Relaxed structures: Hf4MoPd

In Hf4MoPd, one Hf atom in 16 (next to 9 Hf, 1 Mo and 4 Pd) was replaced by Y or Ta. All runs used one cell of 24 atoms, in which the atoms and the lattice relaxed.

Y substituting for Hf (next to 9 Hf, 1 Mo and 4 Pd) in Hf4MoPd (P4/mmm), 1 in 16, relaxed in r2SCAN:
{"group": "I4mm", "cell": {"a": 6.73, "c": 20.759}, "sites": [["Hf", "2a", 0, 0, 0.3314], ["Hf", "2a", 0, 0, 0.6688], ["Hf", "2a", 0, 0, 0.8309], ["Hf", "4b", 0, 0.5, 0.1706], ["Hf", "4b", 0, 0.5, 0.3288], ["Hf", "8c", 0.2455, 0.2455, 0.5737], ["Hf", "8c", 0.25, 0.25, 0.4235], ["Mo", "2a", 0, 0, 0.4986], ["Mo", "2a", 0, 0, 0.9989], ["Mo", "4b", 0, 0.5, 0.0004], ["Pd", "8c", 0.239, 0.239, 0.7517], ["Y", "2a", 0, 0, 0.1756]]}

Y substituting for Hf (next to 9 Hf, 1 Mo and 4 Pd) in Hf4MoPd (P4/mmm), 1 in 16, relaxed in PBEsol:
{"group": "I4mm", "cell": {"a": 6.662, "c": 20.555}, "sites": [["Hf", "2a", 0, 0, 0.3309], ["Hf", "2a", 0, 0, 0.6687], ["Hf", "2a", 0, 0, 0.8311], ["Hf", "4b", 0, 0.5, 0.1703], ["Hf", "4b", 0, 0.5, 0.3291], ["Hf", "8c", 0.2462, 0.2462, 0.5747], ["Hf", "8c", 0.2499, 0.2499, 0.4229], ["Mo", "2a", 0, 0, 0.4988], ["Mo", "2a", 0, 0, 0.9985], ["Mo", "4b", 0, 0.5, 0.0002], ["Pd", "8c", 0.2397, 0.2397, 0.7518], ["Y", "2a", 0, 0, 0.175]]}

Ta substituting for Hf (next to 9 Hf, 1 Mo and 4 Pd) in Hf4MoPd (P4/mmm), 1 in 16, relaxed in r2SCAN:
{"group": "I4mm", "cell": {"a": 6.668, "c": 20.593}, "sites": [["Hf", "2a", 0, 0, 0.3272], ["Hf", "2a", 0, 0, 0.6714], ["Hf", "2a", 0, 0, 0.8297], ["Hf", "4b", 0, 0.5, 0.1711], ["Hf", "4b", 0, 0.5, 0.329], ["Hf", "8c", 0.2465, 0.2465, 0.0778], ["Hf", "8c", 0.249, 0.249, 0.4236], ["Mo", "2a", 0, 0, 0.5038], ["Mo", "2a", 0, 0, 0.9983], ["Mo", "4b", 0, 0.5, 0.0003], ["Pd", "8c", 0.2482, 0.2482, 0.2488], ["Ta", "2a", 0, 0, 0.168]]}

Ta substituting for Hf (next to 9 Hf, 1 Mo and 4 Pd) in Hf4MoPd (P4/mmm), 1 in 16, relaxed in PBEsol:
{"group": "I4mm", "cell": {"a": 6.607, "c": 20.423}, "sites": [["Hf", "2a", 0, 0, 0.3282], ["Hf", "2a", 0, 0, 0.6716], ["Hf", "2a", 0, 0, 0.8294], ["Hf", "4b", 0, 0.5, 0.171], ["Hf", "4b", 0, 0.5, 0.3292], ["Hf", "8c", 0.2476, 0.2476, 0.0782], ["Hf", "8c", 0.2497, 0.2497, 0.4231], ["Mo", "2a", 0, 0, 0.502], ["Mo", "2a", 0, 0, 0.9998], ["Mo", "4b", 0, 0.5, 0.0003], ["Pd", "8c", 0.2467, 0.2467, 0.2487], ["Ta", "2a", 0, 0, 0.1676]]}
